Relaxed structures: InSe

In InSe, one In atom in 14 (site 2 of 2) was replaced by C, Al or Mn. All runs used one cell of 28 atoms, in which the atoms and the lattice relaxed.

InSe (R3m), relaxed in r2SCAN+D3(BJ):
{"group": "R3m", "cell": {"a": 4.021, "c": 25.424}, "sites": [["In", "3a", 0, 0, 0.0005], ["In", "3a", 0, 0, 0.891], ["Se", "3a", 0, 0, 0.5079], ["Se", "3a", 0, 0, 0.717]]}

C substituting for In (site 2 of 2) in InSe (R3m), 1 in 14, relaxed in r2SCAN+D3(BJ):
{"group": "R3", "cell": {"a": 10.51, "c": 25.107}, "sites": [["C", "3a", 0, 0, 0.9672], ["In", "3a", 0, 0, 0.8754], ["In", "9b", 0.0507, 0.2349, 0.5219], ["In", "9b", 0.0603, 0.2401, 0.6325], ["In", "9b", 0.1389, 0.7118, 0.9666], ["In", "9b", 0.1423, 0.7092, 0.8565], ["Se", "3a", 0, 0, 0.137], ["Se", "3a", 0, 0, 0.3519], ["Se", "9b", 0.0372, 0.1943, 0.0044], ["Se", "9b", 0.0465, 0.2266, 0.8137], ["Se", "9b", 0.1451, 0.7197, 0.136], ["Se", "9b", 0.1522, 0.7269, 0.3531]]}

C substituting for In (site 2 of 2) in InSe (R3m), 1 in 14, relaxed in rVV10:
{"group": "R3", "cell": {"a": 10.746, "c": 24.939}, "sites": [["C", "3a", 0, 0, 0.4595], ["In", "3a", 0, 0, 0.5538], ["In", "9b", 0.0432, 0.809, 0.2399], ["In", "9b", 0.0449, 0.8049, 0.127], ["In", "9b", 0.1489, 0.4314, 0.5753], ["In", "9b", 0.155, 0.4265, 0.4617], ["Se", "3a", 0, 0, 0.0739], ["Se", "3a", 0, 0, 0.2934], ["Se", "9b", 0.0536, 0.8114, 0.9623], ["Se", "9b", 0.0617, 0.8205, 0.7393], ["Se", "9b", 0.1539, 0.4404, 0.2844], ["Se", "9b", 0.1783, 0.4758, 0.0882]]}

C substituting for In (site 2 of 2) in InSe (R3m), 1 in 14, relaxed in r2SCAN+rVV10:
{"group": "R3", "cell": {"a": 10.5, "c": 25.069}, "sites": [["C", "3a", 0, 0, 0.9675], ["In", "3a", 0, 0, 0.8755], ["In", "9b", 0.0508, 0.2349, 0.5217], ["In", "9b", 0.0606, 0.2399, 0.6324], ["In", "9b", 0.1388, 0.7117, 0.9667], ["In", "9b", 0.1423, 0.7091, 0.8564], ["Se", "3a", 0, 0, 0.1367], ["Se", "3a", 0, 0, 0.3522], ["Se", "9b", 0.037, 0.1944, 0.0047], ["Se", "9b", 0.0466, 0.2264, 0.8134], ["Se", "9b", 0.1451, 0.7198, 0.1356], ["Se", "9b", 0.1525, 0.7273, 0.3534]]}

C substituting for In (site 2 of 2) in InSe (R3m), 1 in 14, relaxed in HSE06+D3(BJ):
{"group": "R3", "cell": {"a": 10.398, "c": 24.359}, "sites": [["C", "3a", 0, 0, 0.1741], ["In", "3a", 0, 0, 0.2679], ["In", "9b", 0.0436, 0.8096, 0.9541], ["In", "9b", 0.0465, 0.806, 0.8416], ["In", "9b", 0.1492, 0.4312, 0.2889], ["In", "9b", 0.1528, 0.4267, 0.1759], ["Se", "3a", 0, 0, 0.0084], ["Se", "3a", 0, 0, 0.7885], ["Se", "9b", 0.054, 0.812, 0.6761], ["Se", "9b", 0.0591, 0.8178, 0.4538], ["Se", "9b", 0.1539, 0.4411, 0.9988], ["Se", "9b", 0.1761, 0.4727, 0.8027]]}

Al substituting for In (site 2 of 2) in InSe (R3m), 1 in 14, relaxed in r2SCAN+D3(BJ):
{"group": "R3", "cell": {"a": 10.581, "c": 25.421}, "sites": [["Al", "3a", 0, 0, 0.1708], ["In", "3a", 0, 0, 0.2769], ["In", "9b", 0.0465, 0.8082, 0.8442], ["In", "9b", 0.0484, 0.8098, 0.9536], ["In", "9b", 0.1435, 0.428, 0.287], ["In", "9b", 0.1469, 0.4282, 0.1776], ["Se", "3a", 0, 0, 0.0034], ["Se", "3a", 0, 0, 0.7936], ["Se", "9b", 0.0491, 0.8102, 0.6703], ["Se", "9b", 0.0521, 0.8125, 0.4598], ["Se", "9b", 0.1479, 0.435, 0.0008], ["Se", "9b", 0.1518, 0.4404, 0.7967]]}

Al substituting for In (site 2 of 2) in InSe (R3m), 1 in 14, relaxed in rVV10:
{"group": "R3", "cell": {"a": 10.863, "c": 24.977}, "sites": [["Al", "3a", 0, 0, 0.8315], ["In", "3a", 0, 0, 0.722], ["In", "9b", 0.0488, 0.2388, 0.3774], ["In", "9b", 0.0523, 0.2386, 0.491], ["In", "9b", 0.1414, 0.7134, 0.8245], ["In", "9b", 0.1432, 0.7154, 0.711], ["Se", "3a", 0, 0, 0.2096], ["Se", "3a", 0, 0, 0.9936], ["Se", "9b", 0.0442, 0.2248, 0.8729], ["Se", "9b", 0.0461, 0.2312, 0.6627], ["Se", "9b", 0.1434, 0.7158, 0.993], ["Se", "9b", 0.1461, 0.7191, 0.2102]]}

Al substituting for In (site 2 of 2) in InSe (R3m), 1 in 14, relaxed in r2SCAN+rVV10:
{"group": "R3", "cell": {"a": 10.571, "c": 25.355}, "sites": [["Al", "3a", 0, 0, 0.8295], ["In", "3a", 0, 0, 0.723], ["In", "9b", 0.0488, 0.2386, 0.3794], ["In", "9b", 0.052, 0.2384, 0.4892], ["In", "9b", 0.1416, 0.7132, 0.8226], ["In", "9b", 0.1432, 0.715, 0.713], ["Se", "3a", 0, 0, 0.2068], ["Se", "3a", 0, 0, 0.9962], ["Se", "9b", 0.0447, 0.2266, 0.8705], ["Se", "9b", 0.0462, 0.2316, 0.6654], ["Se", "9b", 0.1435, 0.7158, 0.9958], ["Se", "9b", 0.1458, 0.7187, 0.2073]]}

Al substituting for In (site 2 of 2) in InSe (R3m), 1 in 14, relaxed in HSE06+D3(BJ):
{"group": "R3", "cell": {"a": 10.481, "c": 24.547}, "sites": [["Al", "3a", 0, 0, 0.1697], ["In", "3a", 0, 0, 0.2787], ["In", "9b", 0.0473, 0.8083, 0.8426], ["In", "9b", 0.0484, 0.8098, 0.9549], ["In", "9b", 0.1436, 0.428, 0.2885], ["In", "9b", 0.1467, 0.4279, 0.1761], ["Se", "3a", 0, 0, 0.0063], ["Se", "3a", 0, 0, 0.7907], ["Se", "9b", 0.0494, 0.8103, 0.6735], ["Se", "9b", 0.0521, 0.8125, 0.4567], ["Se", "9b", 0.1479, 0.4349, 0.0041], ["Se", "9b", 0.1515, 0.4405, 0.7935]]}

Mn substituting for In (site 2 of 2) in InSe (R3m), 1 in 14, spin-polarized, relaxed in r2SCAN+D3(BJ):
{"group": "R3", "cell": {"a": 10.683, "c": 24.91}, "sites": [["In", "3a", 0, 0, 0.2752], ["In", "9b", 0.0431, 0.8081, 0.8435], ["In", "9b", 0.0449, 0.8096, 0.955], ["In", "9b", 0.1449, 0.4311, 0.2886], ["In", "9b", 0.1459, 0.432, 0.1771], ["Mn", "3a", 0, 0, 0.1615], ["Se", "3a", 0, 0, 0.0067], ["Se", "3a", 0, 0, 0.7924], ["Se", "9b", 0.0473, 0.8099, 0.4589], ["Se", "9b", 0.0482, 0.8095, 0.6728], ["Se", "9b", 0.1414, 0.4269, 0.7973], ["Se", "9b", 0.1483, 0.4351, 0.9998]]}

Mn substituting for In (site 2 of 2) in InSe (R3m), 1 in 14, spin-polarized, relaxed in rVV10:
{"group": "R3", "cell": {"a": 10.9, "c": 24.784}, "sites": [["In", "3a", 0, 0, 0.558], ["In", "9b", 0.0436, 0.808, 0.1282], ["In", "9b", 0.0466, 0.81, 0.2423], ["In", "9b", 0.1443, 0.43, 0.5759], ["In", "9b", 0.1467, 0.4318, 0.4619], ["Mn", "3a", 0, 0, 0.4446], ["Se", "3a", 0, 0, 0.0758], ["Se", "3a", 0, 0, 0.2947], ["Se", "9b", 0.0482, 0.8105, 0.7421], ["Se", "9b", 0.0487, 0.8097, 0.9611], ["Se", "9b", 0.1441, 0.4308, 0.0814], ["Se", "9b", 0.1503, 0.4379, 0.2877]]}

Mn substituting for In (site 2 of 2) in InSe (R3m), 1 in 14, spin-polarized, relaxed in r2SCAN+rVV10:
{"group": "R3", "cell": {"a": 10.673, "c": 24.867}, "sites": [["In", "3a", 0, 0, 0.7248], ["In", "9b", 0.0471, 0.2355, 0.3779], ["In", "9b", 0.0472, 0.2346, 0.4896], ["In", "9b", 0.1414, 0.7097, 0.8233], ["In", "9b", 0.1429, 0.7117, 0.7116], ["Mn", "3a", 0, 0, 0.8388], ["Se", "3a", 0, 0, 0.2079], ["Se", "3a", 0, 0, 0.993], ["Se", "9b", 0.0465, 0.2313, 0.6665], ["Se", "9b", 0.0479, 0.24, 0.8698], ["Se", "9b", 0.1428, 0.7149, 0.9935], ["Se", "9b", 0.1433, 0.7139, 0.2081]]}

Mn substituting for In (site 2 of 2) in InSe (R3m), 1 in 14, spin-polarized, relaxed in HSE06+D3(BJ):
{"group": "R3", "cell": {"a": 10.587, "c": 24.2}, "sites": [["In", "3a", 0, 0, 0.723], ["In", "9b", 0.0464, 0.2337, 0.4905], ["In", "9b", 0.0469, 0.2346, 0.3767], ["In", "9b", 0.1411, 0.7089, 0.8242], ["In", "9b", 0.1424, 0.7106, 0.7103], ["Mn", "3a", 0, 0, 0.8426], ["Se", "3a", 0, 0, 0.2098], ["Se", "3a", 0, 0, 0.9904], ["Se", "9b", 0.0465, 0.2313, 0.6646], ["Se", "9b", 0.0486, 0.244, 0.8724], ["Se", "9b", 0.1429, 0.7149, 0.9909], ["Se", "9b", 0.143, 0.7131, 0.2102]]}
